Relaxed structures: IrCo2AgAl4

Films of IrCo2AgAl4 with (11-20) faces were cut to different thicknesses. Each has the bulk's composition, and bare surfaces. Indices refer to the conventional cell of the ordered crystal (R-3m). On the cubic axes of the simpler crystal in which Ag and Ir aren't told apart, (11-20) is of the type {110}. The in-plane lattice was held at the bulk's, and all atoms relaxed.

The (11-20) surface of IrCo2AgAl4 (R-3m), 4.2 Å film, relaxed in r2SCAN:
16
Lattice="7.2917 0.0005 0 -2.3994 6.8351 0 0 0 15.0882" pbc="T T F"
Ag -1.2 3.418 6.339
Al 6.108 0.69 6.354
Al -1.215 6.145 6.354
Ir 3.646 0 6.517
Al 3.501 2.544 6.481
Al 1.392 4.291 6.481
Co 1.109 1.747 6.758
Co 3.784 5.088 6.758
Co 4.983 1.671 8.33
Co -0.091 5.165 8.33
Al 2.591 0.874 8.607
Ir 2.446 3.418 8.572
Al 2.301 5.962 8.607
Ag 0 0 8.749
Al -0.016 2.728 8.734
Al 4.908 4.108 8.734

The (11-20) surface of IrCo2AgAl4 (R-3m), 4.2 Å film, relaxed in PBEsol:
16
Lattice="7.2796 0 0 -2.3959 6.8253 0 0 0 15.0882" pbc="T T F"
Al 6.096 0.695 6.344
Al -1.212 6.13 6.344
Ag -1.198 3.413 6.356
Ir 3.64 0 6.536
Al 3.504 2.538 6.464
Al 1.38 4.287 6.464
Co 1.105 1.743 6.764
Co 3.778 5.082 6.764
Co 4.976 1.669 8.324
Co -0.093 5.156 8.324
Al 2.578 0.875 8.624
Ir 2.442 3.413 8.552
Al 2.306 5.95 8.624
Ag 0 0 8.732
Al -0.014 2.718 8.744
Al 4.898 4.108 8.744

The (11-20) surface of IrCo2AgAl4 (R-3m), 6.3 Å film, relaxed in r2SCAN:
24
Lattice="7.2917 0.0005 0 -2.3994 6.8351 0 0 0 17.1763" pbc="T T F"
Al 6.067 0.75 6.32
Ag -1.2 3.418 6.349
Al -1.174 6.086 6.32
Al 3.557 2.534 6.461
Al 1.335 4.302 6.461
Ir 3.646 0 6.59
Co 1.181 1.729 6.658
Co 3.712 5.107 6.658
Ag 0 0 8.588
Al 2.511 0.881 8.588
Co 4.929 1.717 8.588
Al 0.016 2.647 8.588
Ir 2.446 3.418 8.588
Al 4.876 4.189 8.588
Co -0.037 5.119 8.588
Al 2.381 5.955 8.588
Co 1.181 1.729 10.519
Co 3.712 5.107 10.519
Ir 3.646 0 10.586
Al 3.557 2.534 10.715
Al 1.335 4.302 10.715
Ag -1.2 3.418 10.827
Al 6.067 0.75 10.856
Al -1.174 6.086 10.856

The (11-20) surface of IrCo2AgAl4 (R-3m), 6.3 Å film, relaxed in PBEsol:
24
Lattice="7.2796 0 0 -2.3959 6.8253 0 0 0 17.1763" pbc="T T F"
Al 6.059 0.751 6.321
Al -1.175 6.074 6.321
Ag -1.198 3.413 6.352
Al 3.557 2.531 6.463
Al 1.327 4.295 6.463
Ir 3.64 0 6.59
Co 1.174 1.725 6.666
Co 3.71 5.1 6.666
Ag 0 0 8.588
Al 2.502 0.877 8.588
Co 4.922 1.709 8.588
Al 0.008 2.644 8.588
Ir 2.442 3.413 8.588
Al 4.875 4.181 8.588
Co -0.038 5.116 8.588
Al 2.381 5.949 8.588
Co 1.174 1.725 10.51
Co 3.71 5.1 10.51
Ir 3.64 0 10.586
Al 3.557 2.531 10.713
Al 1.327 4.295 10.713
Ag -1.198 3.413 10.824
Al 6.059 0.751 10.856
Al -1.175 6.074 10.856

The (11-20) surface of IrCo2AgAl4 (R-3m), 8.4 Å film, relaxed in r2SCAN:
32
Lattice="7.2917 0.0005 0 -2.3994 6.8351 0 0 0 19.2645" pbc="T T F"
Al 6.066 0.758 6.329
Ag -1.2 3.418 6.253
Al -1.174 6.077 6.329
Al 3.566 2.532 6.459
Al 1.326 4.304 6.459
Ir 3.646 0 6.592
Co 1.206 1.719 6.63
Co 3.686 5.116 6.63
Al 0.032 2.632 8.481
Al 4.86 4.203 8.481
Ag 0 0 8.62
Al 2.502 0.879 8.578
Ir 2.446 3.418 8.621
Al 2.39 5.956 8.578
Co 4.904 1.707 8.657
Co -0.012 5.129 8.657
Ir 3.646 0 10.644
Co 1.188 1.711 10.608
Ag -1.2 3.418 10.645
Co 3.704 5.124 10.608
Al 3.59 2.539 10.686
Al 1.303 4.297 10.686
Al 6.06 0.786 10.783
Al -1.168 6.05 10.783
Co 4.886 1.699 12.635
Co 0.006 5.137 12.635
Ir 2.446 3.418 12.672
Al 2.526 0.886 12.805
Al 2.366 5.95 12.805
Al 0.026 2.66 12.936
Al 4.866 4.176 12.936
Ag 0 0 13.011

The (11-20) surface of IrCo2AgAl4 (R-3m), 8.4 Å film, relaxed in PBEsol:
32
Lattice="7.2796 0 0 -2.3959 6.8253 0 0 0 19.2645" pbc="T T F"
Al 6.058 0.756 6.324
Ag -1.198 3.413 6.274
Al -1.175 6.069 6.324
Al 3.563 2.529 6.46
Al 1.321 4.297 6.46
Ir 3.64 0 6.597
Co 1.195 1.718 6.643
Co 3.689 5.107 6.643
Al 0.029 2.626 8.498
Al 4.855 4.199 8.498
Ag 0 0 8.613
Al 2.494 0.876 8.584
Ir 2.442 3.413 8.619
Al 2.39 5.95 8.584
Co 4.897 1.704 8.658
Co -0.013 5.121 8.658
Ir 3.64 0 10.646
Co 1.185 1.709 10.607
Co 3.699 5.117 10.607
Al 3.588 2.537 10.681
Ag -1.198 3.413 10.652
Al 1.296 4.288 10.681
Al 6.053 0.786 10.766
Al -1.169 6.039 10.766
Co 4.887 1.695 12.621
Co -0.003 5.131 12.621
Ir 2.442 3.413 12.668
Al 2.519 0.884 12.805
Al 2.365 5.941 12.805
Al 0.023 2.656 12.941
Al 4.86 4.169 12.941
Ag 0 0 12.99

The (11-20) surface of IrCo2AgAl4 (R-3m), 10.4 Å film, relaxed in r2SCAN:
40
Lattice="7.2917 0.0005 0 -2.3994 6.8351 0 0 0 21.3526" pbc="T T F"
Al 6.071 0.752 6.309
Ag -1.2 3.418 6.276
Al -1.178 6.083 6.309
Al 3.56 2.538 6.458
Al 1.332 4.298 6.458
Ir 3.646 0 6.593
Co 1.208 1.729 6.634
Co 3.685 5.106 6.634
Al 0.036 2.623 8.5
Al 4.856 4.212 8.5
Ag 0 0 8.594
Al 2.5 0.878 8.577
Co 4.886 1.715 8.648
Ir 2.446 3.418 8.632
Co 0.006 5.121 8.648
Al 2.392 5.958 8.577
Ir 3.646 0 10.676
Al 6.019 0.819 10.676
Co 1.224 1.714 10.676
Al 3.604 2.538 10.676
Ag -1.2 3.418 10.676
Al 1.288 4.298 10.676
Co 3.668 5.122 10.676
Al -1.126 6.017 10.676
Co 4.886 1.715 12.705
Ir 2.446 3.418 12.721
Co 0.006 5.121 12.705
Ag 0 0 12.759
Al 2.5 0.878 12.776
Al 2.392 5.958 12.776
Al 0.036 2.623 12.853
Al 4.856 4.212 12.853
Co 1.208 1.729 14.719
Co 3.685 5.106 14.719
Ir 3.646 0 14.76
Al 3.56 2.538 14.895
Al 1.332 4.298 14.895
Al 6.071 0.752 15.043
Al -1.178 6.083 15.043
Ag -1.2 3.418 15.076

The (11-20) surface of IrCo2AgAl4 (R-3m), 10.4 Å film, relaxed in PBEsol:
40
Lattice="7.2796 0 0 -2.3959 6.8253 0 0 0 21.3526" pbc="T T F"
Al 6.06 0.753 6.309
Ag -1.198 3.413 6.294
Al -1.176 6.072 6.309
Al 3.558 2.533 6.46
Al 1.326 4.292 6.46
Ir 3.64 0 6.6
Co 1.197 1.725 6.648
Co 3.687 5.1 6.648
Al 0.031 2.619 8.514
Al 4.852 4.207 8.514
Ag 0 0 8.589
Al 2.491 0.875 8.584
Ir 2.442 3.413 8.631
Al 2.393 5.951 8.584
Co 4.878 1.711 8.652
Co 0.006 5.115 8.652
Ir 3.64 0 10.676
Al 6.015 0.819 10.676
Co 1.219 1.709 10.676
Al 3.601 2.536 10.676
Ag -1.198 3.413 10.676
Al 1.283 4.289 10.676
Co 3.665 5.116 10.676
Al -1.131 6.006 10.676
Co 4.878 1.711 12.701
Ir 2.442 3.413 12.722
Co 0.006 5.115 12.701
Ag 0 0 12.764
Al 2.491 0.875 12.768
Al 0.031 2.619 12.838
Al 4.852 4.207 12.838
Al 2.393 5.951 12.768
Co 1.197 1.725 14.704
Co 3.687 5.1 14.704
Ir 3.64 0 14.753
Al 3.558 2.533 14.893
Al 1.326 4.292 14.893
Al 6.06 0.753 15.044
Al -1.176 6.072 15.044
Ag -1.198 3.413 15.059
